Relaxed structures: Pt3SeS3Te2

In Pt3SeS3Te2, every Pt atom was replaced by Pd or Sn. Each began in the structure of Pt3SeS3Te2, and the atoms and the lattice relaxed within its symmetry.

Pt3SeS3Te2 (P3m1), relaxed in r2SCAN+D3(BJ) (VASP):
{"group": "P3m1", "cell": {"a": 3.75, "c": 15.331}, "sites": [["Pt", "1b", "1/3", "2/3", 0.011], ["Pt", "1b", "1/3", "2/3", 0.3088], ["Pt", "1b", "1/3", "2/3", 0.6713], ["S", "1a", 0, 0, 0.231], ["S", "1a", 0, 0, 0.9381], ["S", "1c", "2/3", "1/3", 0.085], ["Se", "1a", 0, 0, 0.5841], ["Te", "1c", "2/3", "1/3", 0.4034], ["Te", "1c", "2/3", "1/3", 0.7671]]}

Pt3SeS3Te2 (P3m1), relaxed in rev-vdW-DF2 (VASP):
{"group": "P3m1", "cell": {"a": 3.794, "c": 14.77}, "sites": [["Pt", "1b", "1/3", "2/3", 0.0089], ["Pt", "1b", "1/3", "2/3", 0.3112], ["Pt", "1b", "1/3", "2/3", 0.6703], ["S", "1a", 0, 0, 0.2307], ["S", "1a", 0, 0, 0.9335], ["S", "1c", "2/3", "1/3", 0.0857], ["Se", "1a", 0, 0, 0.58], ["Te", "1c", "2/3", "1/3", 0.4094], ["Te", "1c", "2/3", "1/3", 0.7703]]}

Pd3SeS3Te2 (P3m1), relaxed in rev-vdW-DF2 (VASP):
{"group": "P3m1", "cell": {"a": 3.787, "c": 14.373}, "sites": [["Pd", "1b", "1/3", "2/3", 0.0085], ["Pd", "1b", "1/3", "2/3", 0.3111], ["Pd", "1b", "1/3", "2/3", 0.6698], ["S", "1a", 0, 0, 0.2292], ["S", "1a", 0, 0, 0.9288], ["S", "1c", "2/3", "1/3", 0.088], ["Se", "1a", 0, 0, 0.5761], ["Te", "1c", "2/3", "1/3", 0.4137], ["Te", "1c", "2/3", "1/3", 0.7748]]}

Sn3SeS3Te2 (P3m1), relaxed in r2SCAN+D3(BJ) (VASP):
{"group": "P3m1", "cell": {"a": 3.827, "c": 18.797}, "sites": [["S", "1a", 0, 0, 0.2365], ["S", "1a", 0, 0, 0.9342], ["S", "1c", "2/3", "1/3", 0.0839], ["Se", "1a", 0, 0, 0.5816], ["Sn", "1b", "1/3", "2/3", 0.0096], ["Sn", "1b", "1/3", "2/3", 0.3121], ["Sn", "1b", "1/3", "2/3", 0.666], ["Te", "1c", "2/3", "1/3", 0.411], ["Te", "1c", "2/3", "1/3", 0.765]]}

Sn3SeS3Te2 (P3m1), relaxed in rev-vdW-DF2 (VASP):
{"group": "P3m1", "cell": {"a": 3.834, "c": 18.531}, "sites": [["S", "1a", 0, 0, 0.2333], ["S", "1a", 0, 0, 0.9312], ["S", "1c", "2/3", "1/3", 0.087], ["Se", "1a", 0, 0, 0.5762], ["Sn", "1b", "1/3", "2/3", 0.0097], ["Sn", "1b", "1/3", "2/3", 0.3114], ["Sn", "1b", "1/3", "2/3", 0.6644], ["Te", "1c", "2/3", "1/3", 0.4171], ["Te", "1c", "2/3", "1/3", 0.7695]]}

Pd3SeS3Te2 (P3m1), held on the lattice of Pt3SeS3Te2, relaxed in r2SCAN+D3(BJ) (VASP):
{"group": "P3m1", "cell": {"a": 3.75, "c": 15.322}, "sites": [["Pd", "1b", "1/3", "2/3", 0.0124], ["Pd", "1b", "1/3", "2/3", 0.3131], ["Pd", "1b", "1/3", "2/3", 0.6643], ["S", "1a", 0, 0, 0.2357], ["S", "1a", 0, 0, 0.9375], ["S", "1c", "2/3", "1/3", 0.0874], ["Se", "1a", 0, 0, 0.5764], ["Te", "1c", "2/3", "1/3", 0.4098], ["Te", "1c", "2/3", "1/3", 0.7633]]}

Pd3SeS3Te2 (P3m1), held on the lattice of Pt3SeS3Te2, relaxed in rev-vdW-DF2 (VASP):
{"group": "P3m1", "cell": {"a": 3.794, "c": 14.77}, "sites": [["Pd", "1b", "1/3", "2/3", 0.0087], ["Pd", "1b", "1/3", "2/3", 0.3119], ["Pd", "1b", "1/3", "2/3", 0.6688], ["S", "1a", 0, 0, 0.232], ["S", "1a", 0, 0, 0.9309], ["S", "1c", "2/3", "1/3", 0.0864], ["Se", "1a", 0, 0, 0.5773], ["Te", "1c", "2/3", "1/3", 0.4125], ["Te", "1c", "2/3", "1/3", 0.7715]]}
